Crystal record: ErFeGa5 (P4/mmm)

ErFeGa5 was modelled from UFeGa5 (P4/mmm) by replacing U by Er.

How was it computed?
The geometry is from PBEsol (our DFT code, 420 eV cutoff) under symmetry constraints. Single-point runs followed with the hybrid HSE06 (our DFT code) and r2SCAN (VASP). Values from the machine-learned potential PET-OMat-S follow a separate relaxation.

Computing times, on virtual CPUs of a shared AMD EPYC server
Method | k-points | One run
PBEsol (our DFT code) | 9×9×6 | 3.4 min on 1 CPU
r2SCAN (VASP) | 9×9×6 | not given
HSE06 (our DFT code) | 7×7×5 | 4.2 min on 16 CPUs
HSE03 (our DFT code) | 7×7×5 | 7.9 min on 16 CPUs
PET-OMat-S | n/a | under 1 s on 1 CPU
PBEsol+DMFT (w2dynamics) | 10×10×6 | not given
One run is the wall time to compute the 7-atom cell from scratch, at fixed geometry with those k-points, plus any analysis of its bands, orbitals and charges, which differs between methods. DMFT's k-points and times are for primitive cells, which can have fewer atoms, and one run covers its bands and all the iterations of its loop.

PBEsol: Without U the 4f levels lie too near the Fermi level. HSE06: An open 4f shell can settle in one of several states, which need not be the lowest. r2SCAN: Without U the 4f levels lie too near the Fermi level. HSE06 tends to make a metal's bands too wide and its moments too large, so a GGA is often nearer to measurement. The density of states is a broadened average over interpolated bands, and can be 20% or more from the value at the Fermi level itself. Bulk ErFeGa5 was computed with parallel spins. At its relaxed geometry under PBEsol, the lower of two antiparallel starts ends within 15 meV per magnetic atom, so the true order is left open.

What does the calculation predict?
Property | Method and value
Formation energy (eV/atom) | PBEsol gives −0.443, PET-OMat-S gives −0.387
Spin moment per atom (μB) | PBEsol gives 0.38, HSE06 gives 0.59, r2SCAN gives 0.55
Volume per atom (Å³) | PBEsol gives 16.44, PET-OMat-S gives 17.31
Bulk modulus (GPa) | PET-OMat-S gives 85
Density of states at E_F (states/eV per atom) | PBEsol gives 1.30, HSE06 gives 0.28, r2SCAN gives 0.55

It has no band gap in PBEsol, and the states at the Fermi level are mainly Er f. It has none in HSE06 or HSE03 either. Dynamical mean-field theory (PBEsol+DMFT in w2dynamics; U = 6.6 eV and J = 0.82 eV on Fe d; no 4f states) describes the paramagnet at 600 K. Such results depend on U and J. The paramagnet is a Fermi liquid. It has a mass enhancement of 1.3 and no large unscreened d moment.

What is known of its stability?
At 0 K, PET-OMat-S finds no imaginary vibration in a supercell of 56 atoms.

Where are the atoms?
The crystal is tetragonal, P4/mmm (No. 123), with a = 4.157 Å, c = 6.660 Å. Its sites are Fe 1b (0, 0, 1/2); Ga 1c (1/2, 1/2, 0), 4i (0, 1/2, 0.308); Er 1a (0, 0, 0).